Mo4Cr2CN (P-3m1)

Mo4Cr2CN was derived from Ti4Cr2CN (P-3m1; itself made from Ti2AlN by substitution) by replacing Ti by Mo.

How was it computed?
We optimised the atoms and lattice with plane-wave PBE in Quantum ESPRESSO, keeping the symmetry. For comparison we relaxed it with the machine-learned potential PET-OMat-S.

Computing times, on virtual CPUs of a shared server
Method | k-points | One run
PBE (Quantum ESPRESSO) | 15×15×3 | 3.9 min on 8 CPUs
TPSS (VASP) | 15×15×3 | not given
PET-OMat-S | n/a | under 1 s on 1 CPU
One run is the wall time to compute the 8-atom cell from scratch, at fixed geometry with those k-points, plus any analysis of its bands, orbitals and charges, which differs between methods.

A machine-learned potential finds that this structure, once disturbed, distorts and gains at least 103 meV per atom. The properties listed below are for a state without spin. A further run found that under PBEsol, which tends to favour moments less than PBE does, a magnetic state lies lower, so the missing moment very likely comes from the set-up. The formation energy's elemental references include diamond-cubic C. The density of states is a broadened average over interpolated bands, and can be 20% or more from the value at the Fermi level itself.

Where are the atoms?
The crystal is trigonal (P-3m1). Its primitive cell in POSCAR format:
Mo4Cr2CN
1.0
1.4845 -2.5712 0
1.4845 2.5712 0
0 0 13.2192
C N Mo Cr
1 1 4 2
Direct
0 0 0
0 0 0.5
0.6667 0.3333 0.092
0.3333 0.6667 0.5926
0.3333 0.6667 0.908
0.6667 0.3333 0.4074
0.6667 0.3333 0.7485
0.3333 0.6667 0.2515

What does the calculation predict?
Property | PBE | PET-OMat-S
Formation energy (eV/atom) | 0.151 | 0.136
Volume per atom (Å³) | 12.61 | 12.78
Density of states at E_F (states/eV per atom) | 0.75 | n/a

It has no band gap in PBE, and the states at the Fermi level are mainly Cr d and Mo d.

What is known of its stability?
At 0 K, PET-OMat-S finds it unstable, with imaginary vibration at the zone centre (down to 85i cm⁻¹). In PBE it is unstable against its elements, as long as it has no moment.